Ta6V3Fe3B2 (Imm2)

The starting structure is that of Ta6V3Co3C2 (Imm2), with Co replaced by Fe, and C replaced by B.

VASP relaxed the atoms and the lattice in PBE, with PBE PAW potentials (B, V_pv, Fe_pv, Ta_pv), a 520 eV cutoff, Gaussian smearing of 0.1 eV and 5×5×5 k-points along the computed cell's own vectors. The spins are collinear and spin–orbit coupling is left out, so no moment has an orbital part. An atom's moment is the part within a sphere round it, so the atoms' moments needn't add up to the cell's. In a test, such moments on V to Ni lay typically 0.2 to 0.4 μB from measured ordered moments. In a test, a search of spin orders like the one below ended with antiparallel spins for three in four known antiferromagnets, and with parallel ones for seven in eight ferromagnets.

Computing times, on virtual CPUs of a shared Intel Xeon server
Method | k-points | Work | Runs | Total CPU time
PBE (VASP) | 5×5×5 | 1 cell of 28 atoms, relaxed | 5 | 36 h
A total includes any relaxation, mostly from another method's geometry, and further runs for band edges, spin states, other properties or references, whose cells and meshes can differ.

The PBE formation energy is against the pure elements, each relaxed by the same method, and has no fitted corrections. In a test on known compounds, such values lay typically 0.05 eV per atom from measured enthalpies, and over 0.18 in one case of ten. It doesn't show whether the crystal is stable against other compounds.

Property | Method and value
Net spin moment of the 28-atom cell | PBE gives 1.76 μB
Formation energy | PBE gives −0.270 eV/atom
Volume | PBE gives 14.06 Å³ per atom

In PBE the state given has antiparallel spins that don't cancel, and no gap or one of under 0.1 eV. Its spins started with sizes of 2.5 μB on V and 3 μB on Fe. The crystal was first relaxed from a start with parallel spins, and two other patterns of signs were then tried at that geometry. The first state is the one given. The nearest other had no atom with a moment of 0.1 μB or more, with a net moment of 0.01 μB for this cell, and lay 6 meV per atom of Fe above it. So small a difference leaves the true order open. The relaxation kept the symmetry of the atoms and their starting spins. Any distortions of under 0.02 Å were then averaged out.

The crystal is orthorhombic (Imm2). Its 28-atom cell in fractional coordinates:
a, b, c = 8.226, 8.226, 8.226 Å; α, β, γ = 119.86°, 120.09°, 90.05°
B 0.7512 0.4998 0.2514
B 0.2484 0.4998 0.7486
B 0.2501 0.0001 0.75
B 0.2501 0.5 0.25
V 0.2536 0.0035 0.2501
V 0.7534 0.0035 0.7499
V 0.7454 0.4845 0.7391
V 0.7454 0.0062 0.2609
V 0.6365 0.7959 0.8406
V 0.9553 0.7959 0.1594
Fe 0.9552 0.1155 0.1603
Fe 0.9552 0.7949 0.8397
Fe 0.8627 0.2027 0.66
Fe 0.5428 0.2027 0.34
Fe 0.5448 0.888 0.3432
Fe 0.5448 0.2017 0.6568
Ta 0.5722 0.5722 0
Ta 0.1809 0.1809 0
Ta 0.5716 0.1795 0.9991
Ta 0.1805 0.5725 0.0009
Ta 0.1805 0.1795 0.6079
Ta 0.5716 0.5725 0.3921
Ta 0.9275 0.4275 0.5
Ta 0.3226 0.8226 0.5
Ta 0.9293 0.821 0.5014
Ta 0.3196 0.4279 0.4986
Ta 0.3196 0.821 0.8917
Ta 0.9293 0.4279 0.1083

Spin moments in μB, in the same order of atoms:
PBE: 0.00 0.00 0.00 0.00 −0.05 −0.05 −0.14 −0.14 0.06 0.06 −0.59 −0.59 0.88 0.88 0.89 0.89 −0.02 −0.04 −0.03 −0.03 −0.03 −0.03 0.00 −0.01 0.00 0.00 0.00 0.00